Hexagonal Ca3Zn from first principles

This crystal was derived from Ca3Mg (P-6m2) by replacing Mg by Zn.

Method
The geometry is from r2SCAN (our DFT code, 500 eV cutoff) under symmetry constraints. Values from the hybrid HSE06 (our DFT code) follow a separate relaxation.

Computing times, on virtual CPUs of a shared AMD EPYC server
Method | k-points | One run
r2SCAN (our DFT code) | 11×11×3 | 34 s on 1 CPU
r2SCAN+D3(BJ) (VASP) | 11×11×3 | not given
HSE06 (our DFT code) | 9×9×3 | 61 s on 4 CPUs
One run is the wall time to compute the 4-atom cell from scratch, at fixed geometry with those k-points, plus any analysis of its bands, orbitals and charges, which differs between methods.

The plasma energy is the unscreened one, from the bands' slopes on the Fermi surface, which was sampled on a fine grid of its own, and not on the k-mesh. It is not the plasmon's energy, which is shifted by transitions between bands. Among metals that have been measured, Drude fits to optical data mostly come within 10% of such values for simple and noble metals. They are up to about 40% lower for transition metals and their compounds, and lower still for strongly correlated ones. The mean over directions is a root mean square. The product ρλ of resistivity and mean free path follows from the Fermi surface alone, which was sampled on a fine grid of its own, and not on the k-mesh. It assumes one mean free path λ for all electrons, and gives neither ρ nor λ by itself. The smaller it is, the less resistivity a thin film's or wire's surfaces add. As a guide to real films it is rough: among metals that have been measured, fits to resistivity against thickness match it for some, and are larger for most, at times tenfold. The mean over directions is a harmonic one, and can be far from the value in any one direction: here the values in the basal plane and along c differ by a factor of up to 1.7. HSE06 tends to make a metal's bands too wide and its moments too large, so a GGA is often nearer to measurement.

Structure
The crystal is hexagonal (P-6m2). Its primitive cell in fractional coordinates:
a, b, c = 3.973, 3.973, 10.555 Å; α, β, γ = 90°, 90°, 120°
Zn 0 0 0.5
Ca 0 0 0
Ca 0.3333 0.6667 0.3068
Ca 0.3333 0.6667 0.6932

Properties
Property | r2SCAN | HSE06
Formation energy (eV/atom) | −0.007 | 0.004
Volume per atom (Å³) | 36.06 | 37.13
Drude plasma energy (mean over directions), in eV | 3.65 | n/a
Resistivity times mean free path, ρλ (mean over directions), in 10⁻¹⁶ Ω m² | 17.4 | n/a

It has no band gap in r2SCAN, and the states at the Fermi level are mainly Ca d and Ca p. It has none in HSE06 either. LDA in the program GPAW disagrees on the volume per atom, giving 32.17 Å³. Local-orbital PBEsol in the program SIESTA disagrees on the volume per atom, giving 33.10 Å³.

Stability
At 0 K, PBEsol in our DFT code finds an imaginary vibration in a supercell of 128 atoms, which may only come from too few k-points, though BEEF-vdW in the program VASP finds no imaginary vibration at the zone centre.